Relaxed structures: TiNi5

A uniaxial stress strained TiNi5 along [001]. Positive strain is tensile. The atoms and the rest of the lattice relaxed, so that the only stress is the imposed one.

TiNi5 (Cmmm), relaxed in BLYP (VASP):
{"group": "Cmmm", "cell": {"a": 3.633, "b": 10.833, "c": 3.661}, "sites": [["Ni", "2c", 0, 0.5, 0.5], ["Ni", "4i", 0, 0.3343, 0], ["Ni", "4j", 0, 0.1695, 0.5], ["Ti", "2a", 0, 0, 0]]}

TiNi5 (Cmmm), relaxed in LDA (SIESTA):
{"group": "Cmmm", "cell": {"a": 3.485, "b": 10.407, "c": 3.512}, "sites": [["Ni", "2c", 0, 0.5, 0.5], ["Ni", "4i", 0, 0.3335, 0], ["Ni", "4j", 0, 0.1701, 0.5], ["Ti", "2a", 0, 0, 0]]}

TiNi5 (Cmmm), -1% uniaxial strain along [001], relaxed in r2SCAN (our DFT code):
{"group": "Cmmm", "cell": {"a": 3.543, "b": 10.607, "c": 3.527}, "sites": [["Ni", "2c", 0, 0.5, 0.5], ["Ni", "4i", 0, 0.333, 0], ["Ni", "4j", 0, 0.1703, 0.5], ["Ti", "2a", 0, 0, 0]]}

TiNi5 (Cmmm), -1% uniaxial strain along [001], relaxed in PBEsol (our DFT code):
{"group": "Cmmm", "cell": {"a": 3.534, "b": 10.572, "c": 3.514}, "sites": [["Ni", "2c", 0, 0.5, 0.5], ["Ni", "4i", 0, 0.3331, 0], ["Ni", "4j", 0, 0.1701, 0.5], ["Ti", "2a", 0, 0, 0]]}

TiNi5 (Cmmm), -1% uniaxial strain along [001], relaxed in SOGGA (VASP):
{"group": "Cmmm", "cell": {"a": 3.524, "b": 10.539, "c": 3.502}, "sites": [["Ni", "2c", 0, 0.5, 0.5], ["Ni", "4i", 0, 0.3328, 0], ["Ni", "4j", 0, 0.1702, 0.5], ["Ti", "2a", 0, 0, 0]]}

TiNi5 (Cmmm), -1% uniaxial strain along [001], relaxed in r2SCAN+rVV10 (our DFT code):
{"group": "Cmmm", "cell": {"a": 3.531, "b": 10.575, "c": 3.515}, "sites": [["Ni", "2c", 0, 0.5, 0.5], ["Ni", "4i", 0, 0.3329, 0], ["Ni", "4j", 0, 0.1704, 0.5], ["Ti", "2a", 0, 0, 0]]}

TiNi5 (Cmmm), -1% uniaxial strain along [001], relaxed in HSE06 (our DFT code):
{"group": "Cmmm", "cell": {"a": 3.564, "b": 10.507, "c": 3.534}, "sites": [["Ni", "2c", 0, 0.5, 0.5], ["Ni", "4i", 0, 0.3341, 0], ["Ni", "4j", 0, 0.1691, 0.5], ["Ti", "2a", 0, 0, 0]]}

TiNi5 (Cmmm), -1% uniaxial strain along [001], relaxed in LDA (SIESTA):
{"group": "Cmmm", "cell": {"a": 3.498, "b": 10.449, "c": 3.477}, "sites": [["Ni", "2c", 0, 0.5, 0.5], ["Ni", "4i", 0, 0.3336, 0], ["Ni", "4j", 0, 0.1701, 0.5], ["Ti", "2a", 0, 0, 0]]}

TiNi5 (Cmmm), -2% uniaxial strain along [001], relaxed in r2SCAN (our DFT code):
{"group": "Cmmm", "cell": {"a": 3.556, "b": 10.652, "c": 3.491}, "sites": [["Ni", "2c", 0, 0.5, 0.5], ["Ni", "4i", 0, 0.333, 0], ["Ni", "4j", 0, 0.1704, 0.5], ["Ti", "2a", 0, 0, 0]]}

TiNi5 (Cmmm), -2% uniaxial strain along [001], relaxed in PBEsol (our DFT code):
{"group": "Cmmm", "cell": {"a": 3.547, "b": 10.616, "c": 3.478}, "sites": [["Ni", "2c", 0, 0.5, 0.5], ["Ni", "4i", 0, 0.3331, 0], ["Ni", "4j", 0, 0.1701, 0.5], ["Ti", "2a", 0, 0, 0]]}

TiNi5 (Cmmm), -2% uniaxial strain along [001], relaxed in SOGGA (VASP):
{"group": "Cmmm", "cell": {"a": 3.538, "b": 10.583, "c": 3.467}, "sites": [["Ni", "2c", 0, 0.5, 0.5], ["Ni", "4i", 0, 0.3329, 0], ["Ni", "4j", 0, 0.1702, 0.5], ["Ti", "2a", 0, 0, 0]]}

TiNi5 (Cmmm), -2% uniaxial strain along [001], relaxed in r2SCAN+rVV10 (our DFT code):
{"group": "Cmmm", "cell": {"a": 3.545, "b": 10.619, "c": 3.479}, "sites": [["Ni", "2c", 0, 0.5, 0.5], ["Ni", "4i", 0, 0.333, 0], ["Ni", "4j", 0, 0.1704, 0.5], ["Ti", "2a", 0, 0, 0]]}

TiNi5 (Cmmm), -2% uniaxial strain along [001], relaxed in HSE06 (our DFT code):
{"group": "Cmmm", "cell": {"a": 3.576, "b": 10.555, "c": 3.498}, "sites": [["Ni", "2c", 0, 0.5, 0.5], ["Ni", "4i", 0, 0.3341, 0], ["Ni", "4j", 0, 0.1691, 0.5], ["Ti", "2a", 0, 0, 0]]}

TiNi5 (Cmmm), -2% uniaxial strain along [001], relaxed in LDA (SIESTA):
{"group": "Cmmm", "cell": {"a": 3.512, "b": 10.492, "c": 3.442}, "sites": [["Ni", "2c", 0, 0.5, 0.5], ["Ni", "4i", 0, 0.3336, 0], ["Ni", "4j", 0, 0.1701, 0.5], ["Ti", "2a", 0, 0, 0]]}

TiNi5 (Cmmm), -3% uniaxial strain along [001], relaxed in r2SCAN (our DFT code):
{"group": "Cmmm", "cell": {"a": 3.57, "b": 10.699, "c": 3.455}, "sites": [["Ni", "2c", 0, 0.5, 0.5], ["Ni", "4i", 0, 0.3331, 0], ["Ni", "4j", 0, 0.1704, 0.5], ["Ti", "2a", 0, 0, 0]]}

TiNi5 (Cmmm), -3% uniaxial strain along [001], relaxed in PBEsol (our DFT code):
{"group": "Cmmm", "cell": {"a": 3.561, "b": 10.662, "c": 3.443}, "sites": [["Ni", "2c", 0, 0.5, 0.5], ["Ni", "4i", 0, 0.3332, 0], ["Ni", "4j", 0, 0.1702, 0.5], ["Ti", "2a", 0, 0, 0]]}

TiNi5 (Cmmm), -3% uniaxial strain along [001], relaxed in SOGGA (VASP):
{"group": "Cmmm", "cell": {"a": 3.552, "b": 10.629, "c": 3.432}, "sites": [["Ni", "2c", 0, 0.5, 0.5], ["Ni", "4i", 0, 0.333, 0], ["Ni", "4j", 0, 0.1702, 0.5], ["Ti", "2a", 0, 0, 0]]}

TiNi5 (Cmmm), -3% uniaxial strain along [001], relaxed in BLYP (VASP):
{"group": "Cmmm", "cell": {"a": 3.674, "b": 10.971, "c": 3.552}, "sites": [["Ni", "2c", 0, 0.5, 0.5], ["Ni", "4i", 0, 0.3345, 0], ["Ni", "4j", 0, 0.1696, 0.5], ["Ti", "2a", 0, 0, 0]]}

TiNi5 (Cmmm), -3% uniaxial strain along [001], relaxed in r2SCAN+rVV10 (our DFT code):
{"group": "Cmmm", "cell": {"a": 3.559, "b": 10.665, "c": 3.444}, "sites": [["Ni", "2c", 0, 0.5, 0.5], ["Ni", "4i", 0, 0.333, 0], ["Ni", "4j", 0, 0.1705, 0.5], ["Ti", "2a", 0, 0, 0]]}

TiNi5 (Cmmm), -3% uniaxial strain along [001], relaxed in HSE06 (our DFT code):
{"group": "Cmmm", "cell": {"a": 3.587, "b": 10.609, "c": 3.462}, "sites": [["Ni", "2c", 0, 0.5, 0.5], ["Ni", "4i", 0, 0.3341, 0], ["Ni", "4j", 0, 0.1691, 0.5], ["Ti", "2a", 0, 0, 0]]}

TiNi5 (Cmmm), -3% uniaxial strain along [001], relaxed in LDA (SIESTA):
{"group": "Cmmm", "cell": {"a": 3.526, "b": 10.536, "c": 3.407}, "sites": [["Ni", "2c", 0, 0.5, 0.5], ["Ni", "4i", 0, 0.3337, 0], ["Ni", "4j", 0, 0.1701, 0.5], ["Ti", "2a", 0, 0, 0]]}

TiNi5 (Cmmm), -3% uniaxial strain along [001], other dimensions held, relaxed in r2SCAN (our DFT code):
{"group": "Cmmm", "cell": {"a": 3.53, "b": 10.563, "c": 3.455}, "sites": [["Ni", "2c", 0, 0.5, 0.5], ["Ni", "4i", 0, 0.3329, 0], ["Ni", "4j", 0, 0.1703, 0.5], ["Ti", "2a", 0, 0, 0]]}

TiNi5 (Cmmm), -3% uniaxial strain along [001], other dimensions held, relaxed in PBEsol (our DFT code):
{"group": "Cmmm", "cell": {"a": 3.521, "b": 10.529, "c": 3.443}, "sites": [["Ni", "2c", 0, 0.5, 0.5], ["Ni", "4i", 0, 0.333, 0], ["Ni", "4j", 0, 0.1701, 0.5], ["Ti", "2a", 0, 0, 0]]}

TiNi5 (Cmmm), -3% uniaxial strain along [001], other dimensions held, relaxed in SOGGA (VASP):
{"group": "Cmmm", "cell": {"a": 3.512, "b": 10.496, "c": 3.432}, "sites": [["Ni", "2c", 0, 0.5, 0.5], ["Ni", "4i", 0, 0.3328, 0], ["Ni", "4j", 0, 0.1701, 0.5], ["Ti", "2a", 0, 0, 0]]}

TiNi5 (Cmmm), -3% uniaxial strain along [001], other dimensions held, relaxed in r2SCAN+rVV10 (our DFT code):
{"group": "Cmmm", "cell": {"a": 3.519, "b": 10.532, "c": 3.444}, "sites": [["Ni", "2c", 0, 0.5, 0.5], ["Ni", "4i", 0, 0.3329, 0], ["Ni", "4j", 0, 0.1704, 0.5], ["Ti", "2a", 0, 0, 0]]}

TiNi5 (Cmmm), -3% uniaxial strain along [001], other dimensions held, relaxed in HSE06 (our DFT code):
{"group": "Cmmm", "cell": {"a": 3.553, "b": 10.464, "c": 3.462}, "sites": [["Ni", "2c", 0, 0.5, 0.5], ["Ni", "4i", 0, 0.3338, 0], ["Ni", "4j", 0, 0.1692, 0.5], ["Ti", "2a", 0, 0, 0]]}

TiNi5 (Cmmm), -3% uniaxial strain along [001], other dimensions held, relaxed in LDA (SIESTA):
{"group": "Cmmm", "cell": {"a": 3.485, "b": 10.407, "c": 3.407}, "sites": [["Ni", "2c", 0, 0.5, 0.5], ["Ni", "4i", 0, 0.3335, 0], ["Ni", "4j", 0, 0.1701, 0.5], ["Ti", "2a", 0, 0, 0]]}
